Relaxed structures: TiMnIrSn

One point defect at a time was put into TiMnIrSn: Sn-on-Mn antisite; Ir-on-Mn antisite; Ir-on-Sn antisite. The perfect cell has 32 atoms. Its lattice was held, and the atoms relaxed.

A neutral Sn-on-Mn antisite in TiMnIrSn (F-43m), 32-atom cell, spin-polarized, relaxed in r2SCAN:
{"group": "F-43m", "cell": {"a": 12.389}, "sites": [["Ir", "4a", 0, 0, 0], ["Ir", "4b", 0, 0, 0.5], ["Ir", "24g", 0.0001, 0.25, 0.25], ["Mn", "4c", 0.25, 0.25, 0.25], ["Mn", "24f", 0, 0, 0.2515], ["Sn", "4d", 0.25, 0.25, 0.75], ["Sn", "16e", 0.1196, 0.1196, 0.8804], ["Sn", "16e", 0.1259, 0.1259, 0.3741], ["Ti", "16e", 0.1222, 0.1222, 0.6222], ["Ti", "16e", 0.1277, 0.1277, 0.1277]]}

A neutral Sn-on-Mn antisite in TiMnIrSn (F-43m), 32-atom cell, spin-polarized, relaxed in PBEsol (doubtful):
{"group": "F-43m", "cell": {"a": 12.321}, "sites": [["Ir", "4a", 0, 0, 0], ["Ir", "4b", 0, 0, 0.5], ["Ir", "24g", 0.0002, 0.25, 0.75], ["Mn", "4c", 0.25, 0.25, 0.25], ["Mn", "24f", 0, 0, 0.2509], ["Sn", "4d", 0.25, 0.25, 0.75], ["Sn", "16e", 0.1192, 0.1192, 0.8808], ["Sn", "16e", 0.126, 0.126, 0.374], ["Ti", "16e", 0.121, 0.121, 0.621], ["Ti", "16e", 0.1271, 0.1271, 0.1271]]}

A neutral Ir-on-Mn antisite in TiMnIrSn (F-43m), 32-atom cell, spin-polarized, relaxed in r2SCAN:
{"group": "F-43m", "cell": {"a": 12.389}, "sites": [["Ir", "4a", 0, 0, 0], ["Ir", "4b", 0, 0, 0.5], ["Ir", "4d", 0.25, 0.25, 0.75], ["Ir", "24g", 0.0007, 0.25, 0.25], ["Mn", "4c", 0.25, 0.25, 0.25], ["Mn", "24f", 0, 0, 0.2507], ["Sn", "16e", 0.1237, 0.1237, 0.8763], ["Sn", "16e", 0.1247, 0.1247, 0.3753], ["Ti", "16e", 0.1239, 0.1239, 0.1239], ["Ti", "16e", 0.124, 0.124, 0.624]]}

A neutral Ir-on-Mn antisite in TiMnIrSn (F-43m), 32-atom cell, spin-polarized, relaxed in PBEsol (doubtful):
{"group": "F-43m", "cell": {"a": 12.321}, "sites": [["Ir", "4a", 0, 0, 0], ["Ir", "4b", 0, 0, 0.5], ["Ir", "4d", 0.25, 0.25, 0.75], ["Ir", "24g", 0.0012, 0.25, 0.75], ["Mn", "4c", 0.25, 0.25, 0.25], ["Mn", "24f", 0, 0, 0.2512], ["Sn", "16e", 0.1227, 0.1227, 0.8773], ["Sn", "16e", 0.1258, 0.1258, 0.3742], ["Ti", "16e", 0.123, 0.123, 0.623], ["Ti", "16e", 0.1258, 0.1258, 0.1258]]}

A neutral Ir-on-Sn antisite in TiMnIrSn (F-43m), 32-atom cell, spin-polarized, relaxed in r2SCAN:
{"group": "F-43m", "cell": {"a": 12.389}, "sites": [["Ir", "4d", 0.25, 0.25, 0.75], ["Ir", "16e", 0.1196, 0.1196, 0.8804], ["Ir", "16e", 0.1238, 0.1238, 0.3762], ["Mn", "16e", 0.1246, 0.1246, 0.1246], ["Mn", "16e", 0.1322, 0.1322, 0.6322], ["Sn", "4c", 0.25, 0.25, 0.25], ["Sn", "24f", 0, 0, 0.2538], ["Ti", "4a", 0, 0, 0], ["Ti", "4b", 0, 0, 0.5], ["Ti", "24g", 0.0066, 0.25, 0.75]]}

A neutral Ir-on-Sn antisite in TiMnIrSn (F-43m), 32-atom cell, spin-polarized, relaxed in PBEsol (doubtful):
{"group": "F-43m", "cell": {"a": 12.321}, "sites": [["Ir", "4d", 0.25, 0.25, 0.75], ["Ir", "16e", 0.1239, 0.1239, 0.8761], ["Ir", "16e", 0.1242, 0.1242, 0.3758], ["Mn", "16e", 0.1248, 0.1248, 0.1248], ["Mn", "16e", 0.1279, 0.1279, 0.6279], ["Sn", "4c", 0.25, 0.25, 0.25], ["Sn", "24f", 0, 0, 0.2502], ["Ti", "4a", 0, 0, 0], ["Ti", "4b", 0, 0, 0.5], ["Ti", "24g", 0.0067, 0.25, 0.75]]}
